Relaxed structures: HfSn2GeO8

One point defect at a time was put into HfSn2GeO8: O vacancy (site 2 of 8); Sn vacancy (site 1 of 2); Sn vacancy (site 2 of 2). The perfect cell has 24 atoms. Its lattice was held, and the atoms relaxed.

HfSn2GeO8 (Pm), relaxed in PBE (VASP):
{"group": "Pm", "cell": {"a": 4.746, "b": 3.166, "c": 9.524, "beta": 90.8}, "sites": [["Ge", "1a", 0.0017, 0, 0.9995], ["Hf", "1b", 0.4973, 0.5, 0.2391], ["O", "1a", 0.2844, 0, 0.141], ["O", "1a", 0.3118, 0, 0.6592], ["O", "1a", 0.6894, 0, 0.3394], ["O", "1a", 0.7132, 0, 0.8595], ["O", "1b", 0.1835, 0.5, 0.9101], ["O", "1b", 0.1963, 0.5, 0.4008], ["O", "1b", 0.8039, 0.5, 0.6006], ["O", "1b", 0.8148, 0.5, 0.0886], ["Sn", "1a", 0.9995, 0, 0.5012], ["Sn", "1b", 0.5042, 0.5, 0.7612]]}

A neutral O vacancy (site 2 of 8) in HfSn2GeO8 (Pm), 24-atom cell, relaxed in PBE (VASP):
23
Lattice="-4.7464 3.1658 0.0332 4.7464 3.1658 -0.0332 0.0663 -3.1658 -9.5239" pbc="T T T"
O -0.836 -1.583 -8.684
O 1.286 0.052 -8.158
O -3.46 -0.052 -8.125
Sn -2.098 1.583 -7.442
Sn 2.382 1.583 -7.25
O -1.457 -0.036 -6.225
O -1.457 3.202 -6.225
O -3.708 1.583 -5.696
O 0.954 1.583 -5.717
Sn 0.063 -0.022 -4.816
Sn 0.063 3.188 -4.816
O -0.877 1.583 -3.766
O 3.884 1.583 -3.801
O 1.498 0.001 -3.216
O 1.498 3.165 -3.216
Hf 2.459 1.583 -2.352
Hf -2.344 1.583 -2.287
O -1.391 3.177 -1.261
O 3.356 3.155 -1.294
O 0.892 1.583 -0.87
O 0.764 4.749 -0.822
Ge 0.033 0.094 -0.033
Ge 0.033 3.072 -0.033

A neutral Sn vacancy (site 1 of 2) in HfSn2GeO8 (Pm), 24-atom cell, spin-polarized, relaxed in PBE (VASP):
23
Lattice="-4.7464 3.1658 0.0332 4.7464 3.1658 -0.0332 0.0663 -3.1658 -9.5239" pbc="T T T"
Ge 0.046 -3.145 -9.521
Ge 0.046 -0.021 -9.521
O -0.9 -1.583 -8.739
O -0.779 1.583 -8.646
O 1.269 0.029 -8.182
O -3.477 -0.029 -8.149
Sn 2.289 1.583 -7.338
O -1.262 -0.227 -6.311
O 3.484 0.227 -6.344
O 0.997 1.583 -5.682
O -3.708 1.583 -5.643
Sn 0.055 -0.004 -4.752
Sn 0.055 3.169 -4.752
O -0.92 1.583 -3.826
O 3.88 1.583 -3.754
O 1.511 0.007 -3.233
O 1.511 3.159 -3.233
Hf -2.349 1.583 -2.26
Hf 2.421 1.583 -2.293
O -1.352 3.168 -1.314
O 3.394 3.164 -1.347
O 0.873 1.583 -0.853
O 0.866 4.749 -0.917

A neutral Sn vacancy (site 2 of 2) in HfSn2GeO8 (Pm), 24-atom cell, spin-polarized, relaxed in PBE (VASP):
23
Lattice="-4.7464 3.1658 0.0332 4.7464 3.1658 -0.0332 0.0663 -3.1658 -9.5239" pbc="T T T"
Ge 4.786 0 -9.547
O -0.772 -1.598 -8.636
O -0.772 1.598 -8.636
O 1.446 0 -8.267
O -3.307 0 -8.21
Sn -2.325 1.58 -7.26
Sn 2.422 1.586 -7.293
O -1.321 0 -6.407
O -1.5 3.166 -6.194
O -3.617 1.611 -5.671
O 1.129 1.554 -5.705
Sn 0.116 0 -4.882
O -1.084 1.248 -3.798
O 3.663 1.917 -3.831
O 1.523 0 -3.257
O 1.384 3.166 -3.089
Hf -2.362 1.585 -2.259
Hf 2.384 1.58 -2.292
O -1.348 3.166 -1.299
O 3.364 3.166 -1.271
O 0.849 1.592 -0.868
O 0.849 4.74 -0.868
Ge 0.002 3.166 -0.005
